Rb2InAsBr6 (R-3)

This crystal was built from Rb2InBiBr6 (R3) by replacing Bi by As.

How was it computed?
HSE06: hybrid DFT (our DFT code), gave the structure
r2SCAN: meta-GGA DFT (our DFT code), relaxed for itself
PET-OMat-S: machine-learned potential, relaxed for itself

Computing times, on virtual CPUs of a shared AMD EPYC server
Method | k-points | One run
HSE06 (our DFT code) | 4×4×4 | 76 s on 4 CPUs
HSE06 (VASP) | 2×2×2 | not given
r2SCAN (our DFT code) | 4×4×4 | 63 s on 1 CPU
SCAN (VASP) | 4×4×4 | not given
TM (VASP) | 4×4×4 | not given
PBE0 (our DFT code) | 2×2×2 | 49 s on 1 CPU
PET-OMat-S | n/a | under 1 s on 1 CPU
One run is the wall time to compute the 10-atom cell from scratch, at fixed geometry with those k-points, plus any analysis of its bands, orbitals and charges, which differs between methods. Semilocal runs correct the energies, forces and stresses of HSE06 (VASP) for a coarse k-mesh, and a single run's time leaves them out.

The formation energy's elemental references include the Br2 molecule.

Where are the atoms?
{"space_group": "R-3 (No. 148, hexagonal axes)", "abc_angstrom": [8.134, 8.134, 19.181], "angles": [90, 90, 120], "sites": [["Br", "18f", 0.2132, 0.3004, 0.0796], ["Rb", "6c", 0, 0, 0.2399], ["In", "3b", 0, 0, 0.5], ["As", "3a", 0, 0, 0]]}

What does the calculation predict?
Property | Method and value
Band gap (eV) | HSE06 gives 1.11, r2SCAN gives 0.30
Formation energy (eV/atom) | HSE06 gives −1.147, r2SCAN gives −1.270, PET-OMat-S gives −1.175
Volume per atom (Å³) | HSE06 gives 36.63, r2SCAN gives 35.52, PET-OMat-S gives 37.56
Harmonic-mean electron mass (m_e) | HSE06 gives 0.195, r2SCAN gives 0.080
Harmonic-mean hole mass (m_e) | HSE06 gives 0.11, r2SCAN gives 0.04

In HSE06 the gap is direct; the valence edge is mainly Br p and In s; the conduction edge is mainly As p and In p. PBE0 typically makes a semiconductor's gap 0.5 eV too wide. The hybrid PBE0 in our DFT code disagrees on the band gap, giving 1.77 eV. TM typically makes a semiconductor's gap 1.0 eV too narrow. TM in the program VASP disagrees on the band gap, giving 0.00 eV.

What is known of its stability?
At 0 K, PET-OMat-S finds almost no stiffness against one strain.